Relaxed structures: PtCu5

Films of PtCu5 with (10-10) faces were cut to different thicknesses. Each has the bulk's composition, and bare surfaces. Indices refer to the conventional cell of the ordered crystal (P-3m1). On the cubic axes of the simpler crystal in which Pt and Cu aren't told apart, (10-10) is of the type {211}. The in-plane lattice was held at the bulk's, and all atoms relaxed.

The (10-10) surface of PtCu5 (P-3m1), 4.5 Å film, relaxed in PBEsol (VASP):
12
Lattice="2.6151 0 0 0 12.3739 0 0 0 16.7745" pbc="T T F"
Cu 0 1.91 6.696
Cu 0 8.302 6.732
Pt 1.308 6.188 7.21
Cu 1.308 12.313 7.323
Cu 0 4.044 7.885
Cu 0 10.319 8.016
Cu 1.308 2.055 8.759
Cu 1.308 8.33 8.89
Cu 0 0.06 9.452
Pt 0 6.186 9.564
Cu 1.308 4.072 10.042
Cu 1.308 10.464 10.078

The (10-10) surface of PtCu5 (P-3m1), 6.8 Å film, relaxed in PBEsol (VASP):
18
Lattice="2.6151 0 0 0 12.3739 0 0 0 19.0393" pbc="T T F"
Cu 0 8.299 6.679
Cu 0 1.909 6.774
Pt 1.308 6.16 7.154
Cu 1.308 12.312 7.401
Cu 0 4.051 7.953
Cu 0 10.327 8.046
Cu 1.308 2.062 8.823
Cu 1.308 8.332 8.791
Cu 0 0 9.52
Pt 0 6.187 9.52
Cu 1.308 4.042 10.248
Cu 1.308 10.311 10.217
Cu 0 2.047 10.993
Cu 0 8.322 11.086
Cu 1.308 0.062 11.638
Pt 1.308 6.214 11.885
Cu 0 10.465 12.265
Cu 0 4.075 12.36

The (10-10) surface of PtCu5 (P-3m1), 9.1 Å film, relaxed in PBEsol (VASP):
24
Lattice="2.6151 0 0 0 12.3739 0 0 0 21.304" pbc="T T F"
Cu 0 8.291 6.701
Cu 0 1.894 6.804
Pt 1.308 6.143 7.132
Cu 1.308 12.305 7.452
Cu 0 4.033 7.96
Cu 0 10.321 8.084
Cu 1.308 8.331 8.801
Cu 1.308 2.048 8.858
Pt 0 6.162 9.484
Cu 0 12.364 9.578
Cu 1.308 4.033 10.277
Cu 1.308 10.337 10.277
Cu 0 2.037 11.027
Cu 0 8.341 11.027
Cu 1.308 0.01 11.726
Pt 1.308 6.212 11.82
Cu 0 10.326 12.446
Cu 0 4.043 12.503
Cu 1.308 2.053 13.22
Cu 1.308 8.341 13.344
Cu 0 0.069 13.852
Pt 0 6.231 14.172
Cu 1.308 10.48 14.5
Cu 1.308 4.083 14.603
